Crystal record: ZrTiS2Se2 (Pm)

The starting structure is that of ZrSSe (P3m1), with half of the Zr replaced by Ti in one ordered arrangement.

How was it computed?
PBE+D3(BJ): plane-wave DFT (GPAW), gave the structure

Computing times, on virtual CPUs of a shared server
Method | k-points | One run
PBE+D3(BJ) (GPAW) | 7×11×6 | 3.4 min on 4 CPUs
One run is the wall time to compute the 6-atom cell from scratch, at fixed geometry with those k-points, plus any analysis of its bands, orbitals and charges, which differs between methods.

The density of states is a broadened average over interpolated bands, and can be 20% or more from the value at the Fermi level itself. The orbitals' densities at the program's own Fermi level add up to more than the PBE+D3(BJ) density of states. Two such values in three are over 10% too low, and some by half. The formation energy's elemental references include the S8 molecule.

Where are the atoms?
Monoclinic, Pm (No. 6), with a = 5.781 Å, b = 3.556 Å, c = 6.160 Å, β = 90.1°
S 1b (0.259, 1/2, 0.819), 1a (0.248, 0, 0.349)
Ti 1b (0.011, 1/2, 0.500)
Se 1a (0.734, 0, 0.657), 1b (0.729, 1/2, 0.176)
Zr 1a (0.019, 0, 0.000)

What does the calculation predict?
Property | PBE+D3(BJ)
Formation energy (eV/atom) | −1.382
Volume per atom (Å³) | 21.11
Density of states at E_F (states/eV per atom) | 0.13

It has no band gap in PBE+D3(BJ). The tight-binding model GFN1-xTB has no result, as it relaxes the parent to another structure.